Relaxed structures: Ti2AlAs

Films of Ti2AlAs with (100) faces were cut to different thicknesses. Each has the bulk's composition, and bare surfaces. Indices refer to the conventional cell of the ordered crystal (Imm2). The in-plane lattice was held at the bulk's, and all atoms relaxed.

The (100) surface of Ti2AlAs (Imm2), 3.4 Å film, relaxed in PBE (GPAW):
8
Lattice="4.9155 0 0 0 7.949 0 0 0 14.7164" pbc="T T F"
As 3.887 5.962 6.313
Al 4.763 1.987 6.377
Ti 2.55 0.303 6.785
Ti 2.55 3.671 6.785
Ti 0.092 4.278 7.931
Ti 0.092 7.645 7.931
Al 2.305 5.962 8.339
As 1.429 1.987 8.404

The (100) surface of Ti2AlAs (Imm2), 5.1 Å film, relaxed in PBE (GPAW):
12
Lattice="4.9155 0 0 0 7.949 0 0 0 16.4328" pbc="T T F"
As 3.985 5.962 6.282
Ti 2.588 0.171 6.739
Al 4.585 1.987 6.708
Ti 2.588 3.804 6.739
As 1.664 1.987 8.216
Ti 4.899 4.368 8.216
Al 2.292 5.962 8.216
Ti 4.899 7.555 8.216
Ti 2.588 0.171 9.694
Al 4.585 1.987 9.725
Ti 2.588 3.804 9.694
As 3.985 5.962 10.151

The (100) surface of Ti2AlAs (Imm2), 6.9 Å film, relaxed in PBE (GPAW):
16
Lattice="4.9155 0 0 0 7.949 0 0 0 18.1493" pbc="T T F"
As 4.106 5.962 6.394
Ti 2.562 0.021 6.672
Ti 2.562 3.954 6.672
Al 4.292 1.987 6.959
As 1.685 1.987 8.006
Ti 0.075 4.32 8.269
Ti 0.075 7.604 8.269
Al 2.31 5.962 8.367
Al 4.768 1.987 9.782
Ti 2.533 0.345 9.881
Ti 2.533 3.629 9.881
As 4.143 5.962 10.143
Al 1.834 5.962 11.19
Ti 0.104 3.995 11.477
Ti 0.104 7.928 11.477
As 1.648 1.987 11.755
